Relaxed structures from a DFT study of interstitial B in As2Se3 (C2/m)

They can include metastable forms and reference structures, such as a clean host or a free molecule. Learned potentials proposed many of the starting structures, and made any amorphous part.

A periodic cell (20 As, 1 B and 30 Se atoms, charge -3), relaxed in r2SCAN+rVV10:
51
Lattice="-0.8078 0 9.4708 6.8407 -9.333 0.0162 6.8407 9.333 0.0162" pbc="T T T"
Se 11.776 -0.15 0.289
Se 4.946 5.724 0.295
Se 5.211 -5.778 0.423
Se 5.199 2.014 0.442
Se 5.181 -1.897 0.524
As 2.879 -1.832 1.219
As 9.668 3.731 1.249
As 2.844 1.837 1.265
As 9.49 -3.711 1.359
As 9.472 -0.07 1.373
Se 7.01 -7.427 2.424
Se 7.038 3.671 2.506
Se 7.015 -3.792 2.766
Se 7.029 0.011 2.792
Se 7.047 7.509 2.838
Se 10.18 -1.881 3.25
Se 10.255 1.883 3.285
Se 3.387 3.684 3.259
Se 3.506 -0.056 3.402
Se 3.544 -3.62 3.604
As 7.909 -5.773 3.959
As 7.937 2.031 3.984
As 1.201 0.014 4.149
As 7.928 -1.878 4.155
As 8.031 5.762 4.312
As 4.783 -1.986 5.239
As 4.854 -5.597 5.366
As 11.539 0.03 5.444
As 4.7 5.539 5.417
As 5.042 1.822 5.47
Se 1.468 -1.778 6.079
Se 9.308 -3.86 6.267
Se 9.315 0.091 6.282
Se 2.778 1.708 6.399
Se 9.506 3.858 6.433
Se 6.014 -3.869 6.593
B 3.324 -1.888 6.702
Se 5.813 -7.552 6.77
Se 6.099 0.128 6.761
Se 5.855 3.835 6.781
Se 5.379 7.445 6.977
As 3.586 -3.542 7.988
As 3.686 -0.228 7.958
As 9.947 -1.891 8.072
As 10.351 1.921 8.3
As 3.494 3.628 8.286
Se 8.122 5.673 9.046
Se 1.305 -0.084 9.06
Se 7.968 -5.709 9.213
Se 7.951 1.982 9.254
Se 7.58 -1.878 9.411

A periodic cell (20 As, 1 B and 30 Se atoms, charge +3), relaxed in HSE06:
51
Lattice="-0.8078 0 9.4708 6.8407 -9.333 0.0162 6.8407 9.333 0.0162" pbc="T T T"
Se 5.012 -5.595 0.241
Se 5.008 -1.865 0.24
Se 11.846 0.056 0.289
Se 4.999 1.813 0.275
Se 4.976 5.597 0.461
As 8.695 -3.731 0.975
As 2.697 -1.925 1.328
As 9.541 3.792 1.341
As 9.592 0.177 1.378
As 2.745 1.691 1.365
B 10.449 -3.735 1.991
Se 7.179 3.736 2.742
Se 7.176 7.46 2.744
Se 7.183 -3.729 2.813
Se 7.213 -7.429 2.901
Se 7.213 -0.036 2.888
Se 3.505 -3.733 3.146
Se 10.517 -2.004 3.105
Se 3.51 0.031 3.145
Se 3.679 3.866 3.088
Se 10.351 1.834 3.164
As 1.298 -0.033 4.118
As 8.136 1.895 4.131
As 8.13 5.599 4.101
As 8.34 -5.659 4.21
As 8.327 -1.817 4.192
As 4.853 -5.601 5.445
As 4.85 -1.863 5.443
As 11.806 -0.031 5.53
As 4.963 1.9 5.51
As 4.957 5.6 5.58
Se 2.611 -1.866 6.249
Se 9.513 -0.075 6.193
Se 2.666 1.945 6.161
Se 9.543 -3.731 6.316
Se 9.454 3.733 6.266
Se 5.805 -7.454 6.842
Se 5.803 -3.731 6.763
Se 5.8 -0.008 6.84
Se 5.8 3.717 6.993
Se 5.801 7.482 6.995
As 3.322 -3.737 8.11
As 10.162 -1.845 8.239
As 3.342 -0.07 8.203
As 10.188 1.934 8.216
As 3.32 3.715 8.228
Se 7.681 -5.65 9.1
Se 7.681 -1.813 9.098
Se 1.031 -0.005 9.234
Se 7.878 1.869 9.248
Se 7.881 5.598 9.211

A periodic cell (20 As, 1 B and 30 Se atoms, charge +2, net moment 1 μB), relaxed in HSE06:
51
Lattice="-0.8078 0 9.4708 6.8407 -9.333 0.0162 6.8407 9.333 0.0162" pbc="T T T"
Se 5.059 -5.576 0.25
Se 5.057 -1.884 0.248
Se 11.842 0.045 0.331
Se 5 1.824 0.316
Se 4.853 5.599 0.506
As 8.426 -3.735 0.882
As 2.74 -1.911 1.334
As 9.581 3.78 1.349
As 9.575 0.132 1.366
As 2.732 1.734 1.35
B 10.217 -3.734 1.914
Se 7.202 3.733 2.736
Se 7.203 7.466 2.739
Se 7.159 -7.424 2.875
Se 7.159 -0.043 2.871
Se 10.373 -2.035 3.074
Se 3.531 3.9 3.059
Se 3.517 -3.734 3.208
Se 7.025 -3.73 3.155
Se 3.494 0.087 3.16
Se 10.333 1.778 3.179
As 1.277 0.004 4.105
As 8.115 1.863 4.118
As 8.135 5.599 4.108
As 8.242 -5.628 4.242
As 8.243 -1.837 4.238
As 4.863 -5.608 5.453
As 4.863 -1.857 5.452
As 11.836 -0.033 5.517
As 4.995 1.9 5.501
As 5.014 5.6 5.516
Se 2.73 1.92 6.249
Se 9.593 -3.732 6.287
Se 2.633 -1.846 6.264
Se 9.572 -0.05 6.271
Se 9.474 3.715 6.282
Se 5.849 -7.469 6.828
Se 5.797 -3.732 6.789
Se 5.848 0.003 6.829
Se 5.929 3.739 6.885
Se 5.928 7.46 6.885
As 3.365 -3.736 8.146
As 10.195 -1.849 8.238
As 3.379 -0.047 8.194
As 10.222 1.912 8.211
As 3.357 3.714 8.226
Se 7.805 -5.689 8.963
Se 7.803 -1.78 8.963
Se 1.072 -0.039 9.222
Se 7.915 1.904 9.238
Se 7.902 5.599 9.264

A periodic cell (20 As, 1 B and 30 Se atoms, charge +1), relaxed in HSE06:
51
Lattice="-0.8078 0 9.4708 6.8407 -9.333 0.0162 6.8407 9.333 0.0162" pbc="T T T"
Se 5.075 -5.544 0.231
Se 5.078 -1.919 0.23
Se 11.813 0.033 0.391
Se 4.974 1.837 0.376
Se 4.815 5.6 0.554
As 8.25 -3.734 0.765
As 2.732 -1.926 1.323
As 9.57 3.792 1.338
As 9.543 0.106 1.373
As 2.705 1.761 1.356
B 10.051 -3.734 1.838
Se 7.207 3.714 2.747
Se 7.209 7.487 2.746
Se 7.106 -7.416 2.901
Se 7.105 -0.051 2.902
Se 10.27 -2.061 3.033
Se 3.427 3.928 3.017
Se 3.521 -3.735 3.234
Se 3.477 0.155 3.151
Se 10.316 1.712 3.167
Se 6.906 -3.732 3.397
As 1.265 0.042 4.109
As 8.105 1.826 4.125
As 8.141 5.6 4.096
As 8.193 -5.593 4.29
As 8.197 -1.873 4.292
As 5.09 5.6 5.428
As 4.906 -5.635 5.487
As 4.907 -1.831 5.486
As 11.857 -0.041 5.503
As 5.018 1.908 5.488
Se 9.682 -3.732 6.235
Se 2.674 -1.792 6.236
Se 9.612 -0.058 6.33
Se 2.773 1.928 6.315
Se 9.513 3.663 6.252
Se 5.879 -7.505 6.845
Se 5.882 0.037 6.844
Se 6.054 3.747 6.769
Se 6.054 7.453 6.768
Se 5.755 -3.734 6.882
As 3.42 -3.735 8.184
As 3.364 -0.023 8.162
As 10.201 1.886 8.178
As 10.265 -1.877 8.291
As 3.424 3.738 8.273
Se 7.906 -5.652 8.853
Se 7.905 -1.818 8.851
Se 1.075 -0.072 9.199
Se 7.912 1.937 9.214
Se 7.851 5.6 9.328

A periodic cell (20 As, 1 B and 30 Se atoms, net moment 1 μB), relaxed in HSE06:
51
Lattice="-0.8078 0 9.4708 6.8407 -9.333 0.0162 6.8407 9.333 0.0162" pbc="T T T"
Se 5.018 -5.632 0.237
Se 5.056 -1.931 0.265
Se 11.891 0.068 0.284
Se 5.025 1.817 0.377
Se 5.13 5.567 0.358
As 9.698 -3.728 1.332
As 2.811 -1.934 1.265
As 9.591 0.051 1.332
As 2.708 1.871 1.256
As 9.557 3.68 1.271
Se 6.889 -7.138 2.499
Se 7.143 -3.487 2.648
Se 7.165 -0.023 2.826
Se 7.157 3.674 2.827
Se 7.178 7.288 2.8
Se 3.584 -3.778 3.223
Se 3.254 -0.176 3.16
Se 10.329 1.85 3.284
Se 3.328 3.699 3.264
Se 10.429 -1.879 3.369
B 1.387 -0.551 3.485
As 7.883 -5.43 3.931
As 8.108 1.843 4.148
As 8.243 5.461 4.144
As 8.165 -1.827 4.16
As 0.424 0.906 4.455
As 4.776 5.616 5.331
As 4.779 -5.592 5.406
As 4.78 -1.868 5.39
As 11.591 0.007 5.379
As 4.829 1.857 5.457
Se 2.562 -1.853 6.323
Se 9.407 3.746 6.266
Se 9.472 -3.777 6.403
Se 9.354 -0.078 6.431
Se 2.632 1.867 6.416
Se 5.806 7.473 6.608
Se 5.766 -3.699 6.706
Se 5.815 3.706 6.728
Se 5.785 -0.03 6.756
Se 5.564 -7.449 6.927
As 3.313 -3.73 8.107
As 10.202 -1.839 8.12
As 3.365 0.011 8.163
As 10.214 1.835 8.196
As 3.492 3.735 8.221
Se 7.889 5.471 9.14
Se 7.98 -5.559 9.23
Se 7.978 -1.871 9.22
Se 1.071 -0.045 9.173
Se 7.775 1.805 9.39

A periodic cell (20 As, 1 B and 30 Se atoms, charge -1), relaxed in HSE06:
51
Lattice="-0.8078 0 9.4708 6.8407 -9.333 0.0162 6.8407 9.333 0.0162" pbc="T T T"
Se 5.035 -5.593 0.209
Se 5.041 -1.931 0.295
Se 11.888 0.08 0.252
Se 4.995 1.798 0.414
Se 5.166 5.505 0.452
As 2.666 1.878 1.238
As 9.604 3.681 1.236
As 2.814 -1.91 1.268
As 9.618 0.034 1.305
As 9.747 -3.746 1.383
Se 6.789 -7.122 2.416
Se 7.13 -3.469 2.652
Se 7.158 7.261 2.816
Se 7.188 -0.025 2.856
Se 7.174 3.64 2.86
Se 3.211 -0.178 3.146
Se 3.586 -3.751 3.268
Se 10.392 1.859 3.297
Se 3.268 3.641 3.338
Se 10.464 -1.909 3.351
B 1.343 -0.55 3.468
As 7.803 -5.482 3.904
As 8.194 -1.848 4.154
As 8.165 1.83 4.164
As 8.243 5.444 4.178
As 0.392 0.944 4.395
As 11.781 0.093 5.168
As 4.791 5.66 5.313
As 4.745 -5.569 5.365
As 4.735 -1.855 5.418
As 4.861 1.876 5.525
Se 2.525 -1.829 6.333
Se 9.393 3.735 6.265
Se 9.486 -3.773 6.391
Se 2.673 1.875 6.462
Se 5.827 7.522 6.538
Se 9.213 -0.078 6.552
Se 5.761 -3.691 6.707
Se 5.738 -0.048 6.836
Se 5.859 3.741 6.762
Se 5.545 -7.477 6.858
As 10.159 -1.775 7.993
As 3.344 0.035 8.119
As 10.161 1.731 8.08
As 3.354 -3.742 8.157
As 3.567 3.761 8.302
Se 7.916 5.432 9.14
Se 8.008 -5.545 9.223
Se 1.041 -0.045 9.175
Se 8.013 -1.911 9.285
Se 7.776 1.799 9.406

A periodic cell (20 As, 1 B and 30 Se atoms, charge -2, net moment 1 μB), relaxed in HSE06:
51
Lattice="-0.8078 0 9.4708 6.8407 -9.333 0.0162 6.8407 9.333 0.0162" pbc="T T T"
Se 5.037 -5.562 0.13
Se 4.992 5.571 0.149
Se 11.86 -0.015 0.161
Se 4.934 -1.826 0.398
Se 4.959 1.83 0.388
As 9.226 -3.648 1.312
As 9.298 3.609 1.426
As 2.591 -1.878 1.56
As 2.634 1.84 1.622
As 9.877 0.026 1.691
Se 7.111 -3.566 2.599
Se 7.148 3.567 2.648
Se 7.172 0.016 2.829
Se 7.242 -7.659 2.977
Se 10.646 1.853 3.045
Se 7.216 7.655 2.987
Se 10.564 -1.832 3.115
Se 3.44 -3.675 3.222
Se 3.433 3.693 3.209
Se 3.26 -0.004 3.264
B 1.259 -0.005 3.755
As 7.914 -1.875 4.135
As 7.857 1.877 4.234
As 8.287 -5.972 4.532
As 8.286 5.962 4.54
As 5.531 -1.844 5.147
As 11.31 -0.023 5.136
As 5.52 1.854 5.139
As 4.698 -5.474 5.35
As 4.708 5.462 5.347
As 0.941 0.002 5.82
Se 2.503 -1.827 6.095
Se 2.477 1.836 6.117
Se 9.228 -0.02 6.227
Se 9.318 -3.839 6.252
Se 9.318 3.851 6.276
Se 5.64 -7.385 6.455
Se 5.641 7.383 6.461
Se 5.854 -3.682 6.675
Se 5.979 -0.01 6.66
Se 5.855 3.698 6.689
As 10.053 -1.931 8.168
As 10.086 1.939 8.213
As 3.179 -3.781 8.321
As 3.198 3.776 8.321
As 3.212 0.001 8.534
Se 7.825 -1.903 9.143
Se 7.862 1.914 9.199
Se 7.771 -5.55 9.293
Se 0.939 0.001 9.327
Se 7.777 5.569 9.309

A periodic cell (20 As, 1 B and 30 Se atoms, charge -3), relaxed in HSE06:
51
Lattice="-0.8078 0 9.4708 6.8407 -9.333 0.0162 6.8407 9.333 0.0162" pbc="T T T"
Se 5.051 -5.552 0.135
Se 11.888 0.006 0.09
Se 5.04 5.556 0.126
Se 4.978 -1.83 0.339
Se 4.961 1.828 0.362
As 9.338 -3.584 1.466
As 9.356 3.583 1.487
As 2.522 -1.857 1.568
As 2.554 1.857 1.585
As 9.772 0.001 1.67
Se 7.157 -3.556 2.661
Se 7.18 3.57 2.679
Se 7.237 0.001 2.831
Se 7.241 7.643 2.937
Se 7.24 -7.65 2.952
Se 10.604 -1.841 3.002
Se 10.609 1.844 3.009
Se 3.454 -3.685 3.22
Se 3.425 3.696 3.224
Se 3.24 0.004 3.266
B 1.24 -0.01 3.729
As 7.85 -1.887 4.263
As 7.864 1.887 4.268
As 8.305 -5.937 4.577
As 8.355 5.878 4.609
As 5.506 -1.837 5.121
As 5.518 1.851 5.118
As 11.281 -0.005 5.199
As 4.696 -5.458 5.29
As 4.669 5.467 5.3
As 0.918 -0.011 5.802
Se 2.494 -1.815 6.121
Se 2.49 1.799 6.11
Se 9.295 -3.861 6.221
Se 9.309 3.866 6.184
Se 9.202 -0.002 6.273
Se 5.645 -7.385 6.417
Se 5.638 7.389 6.426
Se 5.871 -3.712 6.62
Se 5.873 3.729 6.614
Se 5.914 0.007 6.684
As 10.078 -1.927 8.22
As 10.088 1.91 8.248
As 3.179 -3.724 8.367
As 3.162 3.734 8.35
As 3.203 0.006 8.523
Se 7.857 -1.918 9.204
Se 7.86 1.931 9.215
Se 7.771 -5.605 9.285
Se 0.917 0.001 9.343
Se 7.772 5.609 9.295

A periodic cell (20 As, 1 B and 30 Se atoms, charge +3), relaxed in DD-RSH-CAM:
51
Lattice="-0.8078 0 9.4708 6.8407 -9.333 0.0162 6.8407 9.333 0.0162" pbc="T T T"
Se 5.018 -5.596 0.24
Se 5.015 -1.864 0.239
Se 11.853 0.054 0.286
Se 5.007 1.815 0.272
Se 4.979 5.598 0.458
As 8.69 -3.732 0.98
As 2.691 -1.919 1.333
As 9.535 3.786 1.346
As 9.582 0.162 1.38
As 2.735 1.706 1.367
B 10.454 -3.734 1.993
Se 7.184 3.737 2.744
Se 7.18 7.459 2.747
Se 7.181 -3.728 2.827
Se 7.221 -7.424 2.896
Se 7.22 -0.042 2.883
Se 10.526 -2.001 3.109
Se 3.688 3.864 3.092
Se 3.515 -3.734 3.154
Se 3.518 0.03 3.151
Se 10.36 1.835 3.17
As 1.302 -0.03 4.129
As 8.141 1.893 4.141
As 8.137 5.599 4.116
As 8.343 -5.658 4.226
As 8.331 -1.817 4.209
As 4.845 -5.6 5.431
As 4.842 -1.863 5.43
As 11.806 -0.024 5.517
As 4.964 1.893 5.497
As 4.952 5.6 5.564
Se 2.599 -1.865 6.244
Se 9.507 -0.067 6.189
Se 2.66 1.937 6.158
Se 9.532 -3.731 6.31
Se 9.442 3.731 6.261
Se 5.803 -7.452 6.841
Se 5.795 -3.731 6.761
Se 5.798 -0.01 6.839
Se 5.798 3.716 6.985
Se 5.798 7.482 6.987
As 3.327 -3.736 8.112
As 10.169 -1.841 8.233
As 3.345 -0.066 8.2
As 10.191 1.931 8.213
As 3.327 3.711 8.221
Se 7.679 -5.657 9.101
Se 7.679 -1.806 9.1
Se 1.024 -0.003 9.238
Se 7.874 5.598 9.215
Se 7.87 1.868 9.252

A periodic cell (20 As, 1 B and 30 Se atoms, charge +2, net moment 1 μB), relaxed in DD-RSH-CAM:
51
Lattice="-0.8078 0 9.4708 6.8407 -9.333 0.0162 6.8407 9.333 0.0162" pbc="T T T"
Se 5.066 -5.576 0.247
Se 5.064 -1.885 0.246
Se 11.851 0.042 0.326
Se 5.009 1.827 0.312
Se 4.86 5.599 0.501
As 8.416 -3.735 0.89
As 2.734 -1.906 1.34
As 9.566 0.117 1.368
As 2.723 1.749 1.352
As 9.575 3.775 1.355
B 10.222 -3.734 1.913
Se 7.207 3.735 2.739
Se 7.207 7.464 2.742
Se 7.168 -7.421 2.868
Se 7.168 -0.046 2.864
Se 10.384 -2.033 3.077
Se 3.541 3.898 3.061
Se 3.53 -3.734 3.216
Se 7.021 -3.73 3.172
Se 3.504 0.084 3.166
Se 10.344 1.781 3.185
As 1.284 0.005 4.114
As 8.121 1.861 4.127
As 8.143 5.599 4.124
As 8.248 -5.629 4.258
As 8.25 -1.837 4.255
As 4.852 -5.607 5.437
As 4.852 -1.858 5.436
As 11.838 -0.027 5.503
As 4.997 1.894 5.487
As 5.007 5.6 5.505
Se 2.724 1.915 6.243
Se 9.579 -3.732 6.281
Se 2.619 -1.846 6.26
Se 9.566 -0.045 6.265
Se 9.459 3.714 6.277
Se 5.846 -7.467 6.826
Se 5.787 -3.732 6.785
Se 5.844 0 6.828
Se 5.924 3.738 6.881
Se 5.923 7.461 6.882
As 3.368 -3.735 8.145
As 10.201 -1.843 8.232
As 3.382 -0.044 8.193
As 10.224 1.91 8.209
As 3.363 3.708 8.219
Se 7.804 -5.699 8.967
Se 7.802 -1.77 8.966
Se 1.063 -0.038 9.227
Se 7.906 1.902 9.243
Se 7.895 5.599 9.268

A periodic cell (20 As, 1 B and 30 Se atoms, charge +1), relaxed in DD-RSH-CAM:
51
Lattice="-0.8078 0 9.4708 6.8407 -9.333 0.0162 6.8407 9.333 0.0162" pbc="T T T"
Se 5.109 -5.566 0.24
Se 5.113 -1.898 0.241
Se 5.009 1.863 0.341
Se 11.849 0.006 0.355
Se 4.801 5.601 0.55
As 8.208 -3.734 0.808
As 2.771 -1.896 1.336
As 9.519 0.069 1.369
As 2.68 1.798 1.356
As 9.608 3.762 1.351
B 10.046 -3.733 1.837
Se 7.237 3.738 2.738
Se 7.239 7.464 2.739
Se 7.16 -7.433 2.84
Se 7.159 -0.034 2.84
Se 10.291 -2.056 3.037
Se 3.449 3.923 3.022
Se 3.507 0.127 3.177
Se 10.344 1.738 3.192
Se 3.558 -3.735 3.266
Se 6.951 -3.733 3.374
As 1.281 0.027 4.098
As 8.118 1.839 4.113
As 8.165 5.6 4.133
As 8.231 -5.593 4.322
As 8.235 -1.875 4.323
As 4.854 -5.614 5.439
As 4.856 -1.851 5.439
As 5.02 5.6 5.431
As 11.837 -0.032 5.483
As 4.996 1.9 5.47
Se 9.575 -3.733 6.199
Se 2.638 -1.822 6.272
Se 9.591 -0.042 6.324
Se 2.75 1.91 6.311
Se 9.476 3.692 6.289
Se 5.865 -7.49 6.81
Se 5.76 -3.733 6.821
Se 5.867 0.024 6.811
Se 5.99 3.762 6.79
Se 5.99 7.438 6.788
As 3.402 -3.735 8.166
As 3.401 -0.019 8.195
As 10.24 1.884 8.21
As 10.246 -1.842 8.275
As 3.405 3.706 8.261
Se 7.868 -5.716 8.916
Se 7.867 -1.754 8.911
Se 1.081 -0.065 9.22
Se 7.918 1.931 9.234
Se 7.895 5.599 9.321

A periodic cell (20 As, 1 B and 30 Se atoms, net moment 1 μB), relaxed in DD-RSH-CAM:
51
Lattice="-0.8078 0 9.4708 6.8407 -9.333 0.0162 6.8407 9.333 0.0162" pbc="T T T"
Se 5.024 -5.633 0.238
Se 5.065 -1.932 0.262
Se 11.896 0.061 0.281
Se 5.034 1.816 0.374
Se 5.137 5.572 0.352
As 9.69 -3.728 1.333
As 2.806 -1.936 1.261
As 9.584 0.043 1.335
As 2.705 1.865 1.26
As 9.553 3.68 1.281
Se 6.888 -7.15 2.488
Se 7.152 -3.486 2.652
Se 7.175 -0.025 2.833
Se 7.165 3.68 2.832
Se 7.187 7.293 2.79
Se 3.597 -3.778 3.229
Se 3.26 -0.167 3.163
Se 10.341 1.852 3.289
Se 3.336 3.696 3.27
Se 10.448 -1.873 3.369
B 1.39 -0.548 3.494
As 7.882 -5.442 3.935
As 8.179 -1.825 4.18
As 8.114 1.845 4.163
As 8.251 5.464 4.165
As 0.425 0.912 4.465
As 4.768 5.621 5.317
As 4.77 -5.592 5.39
As 4.772 -1.871 5.374
As 11.591 0.013 5.361
As 4.823 1.858 5.447
Se 2.549 -1.853 6.317
Se 9.392 3.744 6.265
Se 9.459 -3.779 6.393
Se 9.342 -0.072 6.426
Se 2.622 1.868 6.418
Se 5.798 7.474 6.61
Se 5.759 -3.699 6.705
Se 5.81 3.707 6.73
Se 5.776 -0.031 6.755
Se 5.561 -7.446 6.921
As 3.323 -3.73 8.104
As 10.21 -1.842 8.117
As 3.373 0.007 8.161
As 10.211 1.833 8.194
As 3.495 3.733 8.218
Se 7.885 5.474 9.145
Se 7.972 -5.558 9.232
Se 7.972 -1.871 9.223
Se 1.064 -0.047 9.175
Se 7.768 1.806 9.391

A periodic cell (20 As, 1 B and 30 Se atoms, charge -1), relaxed in DD-RSH-CAM:
51
Lattice="-0.8078 0 9.4708 6.8407 -9.333 0.0162 6.8407 9.333 0.0162" pbc="T T T"
Se 5.046 -5.607 0.213
Se 5.058 -1.932 0.285
Se 11.896 0.069 0.252
Se 5.017 1.798 0.399
Se 5.182 5.512 0.433
As 2.67 1.864 1.242
As 9.601 3.681 1.247
As 2.802 -1.911 1.263
As 9.611 0.021 1.303
As 9.742 -3.744 1.367
Se 6.794 -7.133 2.392
Se 7.154 -3.462 2.654
Se 7.169 7.285 2.811
Se 7.204 -0.031 2.863
Se 7.189 3.655 2.852
Se 3.232 -0.168 3.157
Se 3.602 -3.755 3.261
Se 10.475 -1.897 3.348
Se 10.395 1.857 3.307
Se 3.27 3.639 3.324
B 1.356 -0.533 3.481
As 7.799 -5.508 3.907
As 8.204 -1.852 4.183
As 8.158 1.835 4.177
As 8.254 5.461 4.187
As 0.378 0.956 4.398
As 11.748 0.087 5.182
As 4.783 5.665 5.303
As 4.745 -5.579 5.36
As 4.731 -1.859 5.407
As 4.864 1.873 5.522
Se 2.512 -1.836 6.329
Se 9.379 3.736 6.265
Se 9.474 -3.774 6.381
Se 9.22 -0.076 6.542
Se 2.667 1.871 6.463
Se 5.81 7.518 6.557
Se 5.75 -3.693 6.711
Se 5.739 -0.062 6.834
Se 5.856 3.746 6.763
Se 5.54 -7.47 6.859
As 10.167 -1.78 8.004
As 3.355 -3.741 8.144
As 3.357 0.025 8.126
As 10.155 1.748 8.103
As 3.561 3.754 8.284
Se 7.997 -5.544 9.224
Se 1.029 -0.054 9.17
Se 7.902 5.452 9.157
Se 7.989 -1.904 9.28
Se 7.763 1.8 9.407

A periodic cell (20 As, 1 B and 30 Se atoms, charge -2, net moment 1 μB), relaxed in DD-RSH-CAM:
51
Lattice="-0.8078 0 9.4708 6.8407 -9.333 0.0162 6.8407 9.333 0.0162" pbc="T T T"
Se 5.021 -5.562 0.149
Se 11.833 -0.009 0.162
Se 4.999 5.568 0.163
Se 4.968 -1.84 0.34
Se 4.976 1.845 0.338
As 9.3 -3.655 1.396
As 9.34 3.64 1.444
As 2.591 -1.858 1.546
As 2.613 1.847 1.575
As 9.777 0.014 1.683
Se 7.136 -3.603 2.658
Se 7.168 3.608 2.691
Se 7.166 0.013 2.82
Se 7.259 -7.656 2.948
Se 7.247 7.652 2.946
Se 10.627 1.852 3.048
Se 10.568 -1.845 3.086
Se 3.479 -3.686 3.22
Se 3.464 3.696 3.215
Se 3.28 -0.001 3.258
B 1.273 -0.005 3.737
As 7.883 -1.888 4.181
As 7.886 1.89 4.232
As 8.305 -5.923 4.537
As 8.313 5.906 4.534
As 5.489 -1.844 5.154
As 11.294 -0.012 5.15
As 5.51 1.858 5.152
As 4.675 -5.498 5.323
As 4.679 5.493 5.329
As 0.953 -0.001 5.808
Se 2.486 -1.837 6.127
Se 2.477 1.838 6.131
Se 9.282 -3.833 6.229
Se 9.195 -0.011 6.244
Se 9.283 3.835 6.229
Se 5.628 -7.398 6.467
Se 5.632 7.396 6.473
Se 5.848 -3.71 6.653
Se 5.952 -0.004 6.69
Se 5.852 3.727 6.665
As 10.055 -1.918 8.192
As 10.068 1.909 8.211
As 3.191 -3.766 8.311
As 3.195 3.765 8.313
As 3.244 0.001 8.497
Se 7.833 -1.904 9.207
Se 7.847 1.906 9.235
Se 7.781 -5.566 9.297
Se 0.962 0 9.312
Se 7.785 5.573 9.3

A periodic cell (20 As, 1 B and 30 Se atoms, charge -3), relaxed in DD-RSH-CAM:
51
Lattice="-0.8078 0 9.4708 6.8407 -9.333 0.0162 6.8407 9.333 0.0162" pbc="T T T"
Se 5.033 -5.554 0.14
Se 11.884 0.005 0.095
Se 5.019 5.558 0.133
Se 4.99 -1.834 0.311
Se 4.975 1.842 0.326
As 9.353 -3.599 1.482
As 2.552 -1.85 1.541
As 9.382 3.604 1.482
As 2.566 1.849 1.555
As 9.741 -0.003 1.661
Se 7.159 -3.585 2.696
Se 7.192 3.611 2.724
Se 7.238 0.005 2.844
Se 7.25 -7.658 2.938
Se 7.251 7.644 2.916
Se 10.617 -1.842 3.009
Se 10.62 1.845 3.007
Se 3.477 -3.692 3.219
Se 3.446 3.697 3.226
Se 3.266 0.001 3.255
B 1.265 -0.013 3.721
As 7.878 -1.897 4.277
As 7.895 1.897 4.29
As 8.304 -5.91 4.557
As 8.335 5.864 4.555
As 5.512 -1.841 5.143
As 5.53 1.857 5.14
As 11.286 -0.007 5.203
As 4.67 -5.477 5.292
As 4.646 5.483 5.294
As 0.932 -0.017 5.794
Se 2.497 -1.826 6.126
Se 2.495 1.806 6.11
Se 9.26 -3.848 6.221
Se 9.272 3.853 6.196
Se 9.184 -0.001 6.273
Se 5.622 -7.391 6.45
Se 5.619 7.391 6.451
Se 5.861 -3.731 6.633
Se 5.861 3.751 6.627
Se 5.92 0.008 6.716
As 10.064 -1.912 8.226
As 10.07 1.897 8.239
As 3.171 -3.724 8.334
As 3.16 3.731 8.327
As 3.226 0.001 8.473
Se 7.833 -1.922 9.228
Se 7.838 1.925 9.236
Se 7.763 -5.609 9.288
Se 0.927 -0.001 9.332
Se 7.766 5.62 9.29

A periodic cell (20 As and 30 Se atoms), relaxed in HSE06:
50
Lattice="-0.8078 0 9.4708 6.8407 -9.333 0.0162 6.8407 9.333 0.0162" pbc="T T T"
Se 5.128 -5.542 0.216
Se 5.136 5.558 0.222
Se 5.031 -1.871 0.269
Se 11.947 0.053 0.328
Se 5.015 1.794 0.327
As 9.452 -3.688 1.308
As 2.644 -1.927 1.408
As 9.664 0.014 1.368
As 2.731 1.887 1.386
As 9.438 3.692 1.367
Se 7.226 -3.661 2.547
Se 7.174 0.001 2.611
Se 7.245 3.658 2.642
Se 7.22 -7.451 2.842
Se 7.275 7.416 2.83
Se 3.531 0.007 3.123
Se 3.574 3.736 3.128
Se 3.605 -3.742 3.156
Se 10.333 -1.848 3.184
Se 10.342 1.82 3.192
As 8.051 -1.87 3.939
As 8.08 1.839 4
As 1.349 -0.008 4.13
As 8.346 -5.816 4.311
As 8.422 5.748 4.397
As 4.839 1.876 5.229
As 4.866 -1.861 5.278
As 4.907 -5.576 5.387
As 11.779 0.005 5.405
As 4.935 5.595 5.375
Se 2.572 -1.878 6.033
Se 2.545 1.916 6.024
Se 9.516 3.699 6.217
Se 9.559 -3.694 6.321
Se 9.582 -0.023 6.297
Se 5.707 0.026 6.63
Se 5.855 3.67 6.617
Se 5.903 -7.435 6.712
Se 5.798 -3.66 6.696
Se 5.953 7.441 6.678
As 3.362 -3.821 8.246
As 10.292 -1.867 8.177
As 10.282 1.874 8.217
As 3.372 3.888 8.193
As 3.313 -0.023 8.405
Se 8.002 -1.851 9.112
Se 7.917 -5.542 9.182
Se 7.973 1.867 9.163
Se 1.008 -0.023 9.288
Se 7.864 5.547 9.252

A periodic cell (20 As and 30 Se atoms), relaxed in DD-RSH-CAM:
50
Lattice="-0.8078 0 9.4708 6.8407 -9.333 0.0162 6.8407 9.333 0.0162" pbc="T T T"
Se 5.057 -1.835 0.235
Se 5.052 1.844 0.233
Se 5.087 -5.569 0.25
Se 11.939 -0.006 0.279
Se 5.076 5.572 0.254
As 9.62 -3.755 1.337
As 2.74 -1.845 1.305
As 9.628 0.002 1.291
As 2.734 1.855 1.306
As 9.626 3.759 1.329
Se 7.212 -3.725 2.734
Se 7.219 0.001 2.727
Se 7.223 3.728 2.721
Se 7.21 -7.464 2.766
Se 7.208 7.466 2.759
Se 3.565 -3.733 3.179
Se 10.409 -1.871 3.219
Se 3.559 0.002 3.159
Se 10.414 1.869 3.223
Se 3.566 3.729 3.171
As 8.19 -5.596 4.103
As 8.186 -1.864 4.09
As 1.37 0.001 4.119
As 8.183 1.865 4.085
As 8.181 5.599 4.088
As 4.849 -5.614 5.366
As 4.857 -1.87 5.386
As 11.684 -0.001 5.37
As 4.86 1.869 5.393
As 4.849 5.612 5.373
Se 2.618 -1.881 6.214
Se 2.619 1.878 6.213
Se 9.468 -3.724 6.281
Se 9.476 0.002 6.293
Se 9.472 3.722 6.292
Se 5.836 -7.47 6.712
Se 5.808 -3.734 6.741
Se 5.831 7.468 6.719
Se 5.787 0 6.781
Se 5.798 3.732 6.753
As 3.395 -3.749 8.149
As 3.392 -0.002 8.149
As 10.252 -1.857 8.168
As 10.254 1.864 8.163
As 3.385 3.745 8.155
Se 7.916 -5.587 9.217
Se 7.952 -1.854 9.206
Se 1.056 -0.005 9.212
Se 7.957 1.855 9.203
Se 7.926 5.582 9.215
